Relaxed structures: TiSiO4

A uniaxial stress strained TiSiO4 along [010]. Positive strain is tensile. Indices refer to the conventional cell of the ordered crystal (C2/m). The atoms and the rest of the lattice relaxed, so that the only stress is the imposed one.

TiSiO4 (C2/m), -1.5% uniaxial strain along [010], relaxed in r2SCAN (VASP):
{"group": "C2/m", "cell": {"a": 9.635, "b": 3.645, "c": 7.298, "beta": 111.59}, "sites": [["O", "4i", 0.079, 0, 0.1532], ["O", "4i", 0.0932, 0, 0.6864], ["O", "4i", 0.161, 0.5, 0.4683], ["O", "4i", 0.1723, 0.5, 0.9612], ["Si", "4i", 0.1281, 0, 0.942], ["Ti", "4i", 0.1215, 0, 0.4316]]}

TiSiO4 (C2/m), -1.5% uniaxial strain along [010], relaxed in PBEsol (VASP):
{"group": "C2/m", "cell": {"a": 9.654, "b": 3.644, "c": 7.305, "beta": 111.88}, "sites": [["O", "4i", 0.0785, 0, 0.155], ["O", "4i", 0.0925, 0, 0.6855], ["O", "4i", 0.1618, 0.5, 0.4735], ["O", "4i", 0.1721, 0.5, 0.9613], ["Si", "4i", 0.1273, 0, 0.9423], ["Ti", "4i", 0.1222, 0, 0.4349]]}

TiSiO4 (C2/m), +1.5% uniaxial strain along [010], relaxed in r2SCAN (VASP):
{"group": "C2/m", "cell": {"a": 9.521, "b": 3.756, "c": 7.261, "beta": 111.71}, "sites": [["O", "4i", 0.0796, 0, 0.1542], ["O", "4i", 0.0948, 0, 0.6861], ["O", "4i", 0.1581, 0.5, 0.4604], ["O", "4i", 0.1721, 0.5, 0.9602], ["Si", "4i", 0.129, 0, 0.9424], ["Ti", "4i", 0.1252, 0, 0.4355]]}

TiSiO4 (C2/m), +1.5% uniaxial strain along [010], relaxed in PBEsol (VASP):
{"group": "C2/m", "cell": {"a": 9.53, "b": 3.755, "c": 7.266, "beta": 111.9}, "sites": [["O", "4i", 0.0794, 0, 0.1557], ["O", "4i", 0.0946, 0, 0.685], ["O", "4i", 0.1583, 0.5, 0.4619], ["O", "4i", 0.1718, 0.5, 0.9598], ["Si", "4i", 0.1284, 0, 0.9426], ["Ti", "4i", 0.126, 0, 0.4383]]}

TiSiO4 (C2/m), +3% uniaxial strain along [010], relaxed in r2SCAN (VASP):
{"group": "C2/m", "cell": {"a": 9.481, "b": 3.812, "c": 7.245, "beta": 111.79}, "sites": [["O", "4i", 0.08, 0, 0.1546], ["O", "4i", 0.0953, 0, 0.6861], ["O", "4i", 0.1572, 0.5, 0.4592], ["O", "4i", 0.1721, 0.5, 0.9598], ["Si", "4i", 0.1295, 0, 0.9427], ["Ti", "4i", 0.1268, 0, 0.4372]]}

TiSiO4 (C2/m), +3% uniaxial strain along [010], relaxed in PBEsol (VASP):
{"group": "C2/m", "cell": {"a": 9.486, "b": 3.811, "c": 7.252, "beta": 111.97}, "sites": [["O", "4i", 0.0797, 0, 0.1561], ["O", "4i", 0.0952, 0, 0.6851], ["O", "4i", 0.1572, 0.5, 0.4603], ["O", "4i", 0.1717, 0.5, 0.9594], ["Si", "4i", 0.1289, 0, 0.9428], ["Ti", "4i", 0.1276, 0, 0.4399]]}

TiSiO4 (C2/m), +3% uniaxial strain along [010], other dimensions held, relaxed in r2SCAN (VASP):
{"group": "C2/m", "cell": {"a": 9.572, "b": 3.812, "c": 7.279, "beta": 111.64}, "sites": [["O", "4i", 0.0791, 0, 0.1541], ["O", "4i", 0.0938, 0, 0.6855], ["O", "4i", 0.1589, 0.5, 0.46], ["O", "4i", 0.1734, 0.5, 0.9606], ["Si", "4i", 0.1294, 0, 0.9426], ["Ti", "4i", 0.1264, 0, 0.4368]]}

TiSiO4 (C2/m), +3% uniaxial strain along [010], other dimensions held, relaxed in PBEsol (VASP):
{"group": "C2/m", "cell": {"a": 9.583, "b": 3.811, "c": 7.285, "beta": 111.85}, "sites": [["O", "4i", 0.0785, 0, 0.1556], ["O", "4i", 0.0936, 0, 0.6843], ["O", "4i", 0.159, 0.5, 0.4614], ["O", "4i", 0.173, 0.5, 0.9602], ["Si", "4i", 0.1287, 0, 0.9428], ["Ti", "4i", 0.1273, 0, 0.4399]]}
